Relaxed structures: IrAg2CuAl4

A uniaxial stress strained IrAg2CuAl4 along [11-20]. Positive strain is tensile. The atoms and the rest of the lattice relaxed, so that the only stress is the imposed one.

IrAg2CuAl4 (P3m1), -1.6% uniaxial strain along [11-20], relaxed in r2SCAN:
{"group": "Cm", "cell": {"a": 7.379, "b": 4.154, "c": 8.16, "beta": 90.25}, "sites": [["Ag", "2a", 0.1565, 0.5, 0.5648], ["Ag", "2a", 0.3422, 0, 0.0958], ["Al", "2a", 0.0067, 0, 0.2443], ["Al", "2a", 0.1663, 0.5, 0.9169], ["Al", "2a", 0.3294, 0, 0.4352], ["Al", "2a", 0.496, 0.5, 0.7363], ["Cu", "2a", 0.1763, 0.5, 0.2491], ["Ir", "2a", 0.3267, 0, 0.7576]]}

IrAg2CuAl4 (P3m1), -1.6% uniaxial strain along [11-20], relaxed in PBEsol:
{"group": "Cm", "cell": {"a": 7.365, "b": 4.146, "c": 8.101, "beta": 90.27}, "sites": [["Ag", "2a", 0.1567, 0.5, 0.5667], ["Ag", "2a", 0.342, 0, 0.097], ["Al", "2a", 0.007, 0, 0.2386], ["Al", "2a", 0.166, 0.5, 0.9194], ["Al", "2a", 0.3294, 0, 0.4364], ["Al", "2a", 0.4959, 0.5, 0.7325], ["Cu", "2a", 0.1765, 0.5, 0.2503], ["Ir", "2a", 0.3265, 0, 0.759]]}

IrAg2CuAl4 (P3m1), -1.6% uniaxial strain along [11-20], relaxed in HSE06:
{"group": "Cm", "cell": {"a": 7.39, "b": 4.165, "c": 8.186, "beta": 90.25}, "sites": [["Ag", "2a", 0.1571, 0.5, 0.5657], ["Ag", "2a", 0.3415, 0, 0.0942], ["Al", "2a", 0.0061, 0, 0.244], ["Al", "2a", 0.1666, 0.5, 0.9144], ["Al", "2a", 0.3296, 0, 0.4386], ["Al", "2a", 0.4964, 0.5, 0.7368], ["Cu", "2a", 0.1754, 0.5, 0.2493], ["Ir", "2a", 0.3273, 0, 0.7569]]}

IrAg2CuAl4 (P3m1), -0.8% uniaxial strain along [11-20], relaxed in r2SCAN:
{"group": "Cm", "cell": {"a": 7.341, "b": 4.188, "c": 8.152, "beta": 90.14}, "sites": [["Ag", "2a", 0.1616, 0.5, 0.5654], ["Ag", "2a", 0.3378, 0, 0.0963], ["Al", "2a", 0.0035, 0, 0.2438], ["Al", "2a", 0.1664, 0.5, 0.9167], ["Al", "2a", 0.3313, 0, 0.4351], ["Al", "2a", 0.4979, 0.5, 0.7361], ["Cu", "2a", 0.1715, 0.5, 0.249], ["Ir", "2a", 0.33, 0, 0.7576]]}

IrAg2CuAl4 (P3m1), -0.8% uniaxial strain along [11-20], relaxed in PBEsol:
{"group": "Cm", "cell": {"a": 7.329, "b": 4.18, "c": 8.09, "beta": 90.16}, "sites": [["Ag", "2a", 0.1614, 0.5, 0.5672], ["Ag", "2a", 0.338, 0, 0.0975], ["Al", "2a", 0.0039, 0, 0.2381], ["Al", "2a", 0.1663, 0.5, 0.9193], ["Al", "2a", 0.3311, 0, 0.4363], ["Al", "2a", 0.4977, 0.5, 0.7324], ["Cu", "2a", 0.1719, 0.5, 0.2501], ["Ir", "2a", 0.3298, 0, 0.7591]]}

IrAg2CuAl4 (P3m1), -0.8% uniaxial strain along [11-20], relaxed in HSE06:
{"group": "Cm", "cell": {"a": 7.355, "b": 4.199, "c": 8.175, "beta": 90.1}, "sites": [["Ag", "2a", 0.1624, 0.5, 0.5662], ["Ag", "2a", 0.3369, 0, 0.0949], ["Al", "2a", 0.0028, 0, 0.2434], ["Al", "2a", 0.1666, 0.5, 0.9138], ["Al", "2a", 0.3317, 0, 0.4388], ["Al", "2a", 0.4984, 0.5, 0.7368], ["Cu", "2a", 0.1706, 0.5, 0.2492], ["Ir", "2a", 0.3306, 0, 0.7571]]}

IrAg2CuAl4 (P3m1), +0.8% uniaxial strain along [11-20], relaxed in r2SCAN:
{"group": "Cm", "cell": {"a": 7.287, "b": 4.255, "c": 8.122, "beta": 90.16}, "sites": [["Ag", "2a", 0.171, 0.5, 0.0972], ["Ag", "2a", 0.3284, 0, 0.5657], ["Al", "2a", 0.0035, 0, 0.2438], ["Al", "2a", 0.1646, 0.5, 0.4355], ["Al", "2a", 0.333, 0, 0.9164], ["Al", "2a", 0.4979, 0.5, 0.7362], ["Cu", "2a", 0.3381, 0, 0.248], ["Ir", "2a", 0.1635, 0.5, 0.7574]]}

IrAg2CuAl4 (P3m1), +0.8% uniaxial strain along [11-20], relaxed in PBEsol:
{"group": "Cm", "cell": {"a": 7.274, "b": 4.247, "c": 8.059, "beta": 90.18}, "sites": [["Ag", "2a", 0.171, 0.5, 0.0984], ["Ag", "2a", 0.3284, 0, 0.5676], ["Al", "2a", 0.0038, 0, 0.2378], ["Al", "2a", 0.1645, 0.5, 0.4367], ["Al", "2a", 0.3329, 0, 0.919], ["Al", "2a", 0.4978, 0.5, 0.7325], ["Cu", "2a", 0.3383, 0, 0.2491], ["Ir", "2a", 0.1633, 0.5, 0.7588]]}

IrAg2CuAl4 (P3m1), +0.8% uniaxial strain along [11-20], relaxed in HSE06:
{"group": "Cm", "cell": {"a": 7.309, "b": 4.266, "c": 8.138, "beta": 90.13}, "sites": [["Ag", "2a", 0.1703, 0.5, 0.0961], ["Ag", "2a", 0.3291, 0, 0.5666], ["Al", "2a", 0.0029, 0, 0.243], ["Al", "2a", 0.165, 0.5, 0.4391], ["Al", "2a", 0.3331, 0, 0.9136], ["Al", "2a", 0.4983, 0.5, 0.7369], ["Cu", "2a", 0.3373, 0, 0.248], ["Ir", "2a", 0.164, 0.5, 0.7568]]}

IrAg2CuAl4 (P3m1), +1.6% uniaxial strain along [11-20], relaxed in r2SCAN:
{"group": "Cm", "cell": {"a": 7.267, "b": 4.289, "c": 8.104, "beta": 90.34}, "sites": [["Ag", "2a", 0.1752, 0.5, 0.0976], ["Ag", "2a", 0.3235, 0, 0.5655], ["Al", "2a", 0.0071, 0, 0.2441], ["Al", "2a", 0.1626, 0.5, 0.4359], ["Al", "2a", 0.3325, 0, 0.9162], ["Al", "2a", 0.4959, 0.5, 0.7364], ["Cu", "2a", 0.3426, 0, 0.2472], ["Ir", "2a", 0.1605, 0.5, 0.7571]]}

IrAg2CuAl4 (P3m1), +1.6% uniaxial strain along [11-20], relaxed in PBEsol:
{"group": "Cm", "cell": {"a": 7.254, "b": 4.281, "c": 8.041, "beta": 90.34}, "sites": [["Ag", "2a", 0.1749, 0.5, 0.0988], ["Ag", "2a", 0.3239, 0, 0.5674], ["Al", "2a", 0.0073, 0, 0.2381], ["Al", "2a", 0.1626, 0.5, 0.4371], ["Al", "2a", 0.3324, 0, 0.9189], ["Al", "2a", 0.4958, 0.5, 0.7328], ["Cu", "2a", 0.3427, 0, 0.2483], ["Ir", "2a", 0.1604, 0.5, 0.7586]]}

IrAg2CuAl4 (P3m1), +1.6% uniaxial strain along [11-20], relaxed in HSE06:
{"group": "Cm", "cell": {"a": 7.287, "b": 4.3, "c": 8.122, "beta": 90.25}, "sites": [["Ag", "2a", 0.1739, 0.5, 0.0964], ["Ag", "2a", 0.3248, 0, 0.5666], ["Al", "2a", 0.0059, 0, 0.2431], ["Al", "2a", 0.1633, 0.5, 0.4393], ["Al", "2a", 0.3329, 0, 0.9137], ["Al", "2a", 0.4966, 0.5, 0.7371], ["Cu", "2a", 0.3411, 0, 0.2473], ["Ir", "2a", 0.1614, 0.5, 0.7566]]}

IrAg2CuAl4 (P3m1), +1.6% uniaxial strain along [11-20], other dimensions held, relaxed in r2SCAN:
{"group": "Cm", "cell": {"a": 7.312, "b": 4.289, "c": 8.138, "beta": 90.0}, "sites": [["Ag", "2a", 0.1733, 0.5, 0.0975], ["Ag", "2a", 0.3266, 0, 0.5658], ["Al", "2a", 0.0051, 0, 0.2439], ["Al", "2a", 0.164, 0.5, 0.4362], ["Al", "2a", 0.3325, 0, 0.9155], ["Al", "2a", 0.4969, 0.5, 0.7367], ["Cu", "2a", 0.3399, 0, 0.2474], ["Ir", "2a", 0.1618, 0.5, 0.757]]}

IrAg2CuAl4 (P3m1), +1.6% uniaxial strain along [11-20], other dimensions held, relaxed in PBEsol:
{"group": "Cm", "cell": {"a": 7.298, "b": 4.281, "c": 8.076, "beta": 90.0}, "sites": [["Ag", "2a", 0.1733, 0.5, 0.0987], ["Ag", "2a", 0.3266, 0, 0.5678], ["Al", "2a", 0.0054, 0, 0.2376], ["Al", "2a", 0.1639, 0.5, 0.4373], ["Al", "2a", 0.3324, 0, 0.9184], ["Al", "2a", 0.4967, 0.5, 0.7331], ["Cu", "2a", 0.3402, 0, 0.2486], ["Ir", "2a", 0.1615, 0.5, 0.7585]]}

IrAg2CuAl4 (P3m1), +1.6% uniaxial strain along [11-20], other dimensions held, relaxed in HSE06:
{"group": "Cm", "cell": {"a": 7.331, "b": 4.3, "c": 8.157, "beta": 90.0}, "sites": [["Ag", "2a", 0.1723, 0.5, 0.0963], ["Ag", "2a", 0.3273, 0, 0.5668], ["Al", "2a", 0.0043, 0, 0.243], ["Al", "2a", 0.1644, 0.5, 0.4399], ["Al", "2a", 0.3329, 0, 0.9127], ["Al", "2a", 0.4974, 0.5, 0.7373], ["Cu", "2a", 0.3389, 0, 0.2475], ["Ir", "2a", 0.1625, 0.5, 0.7566]]}
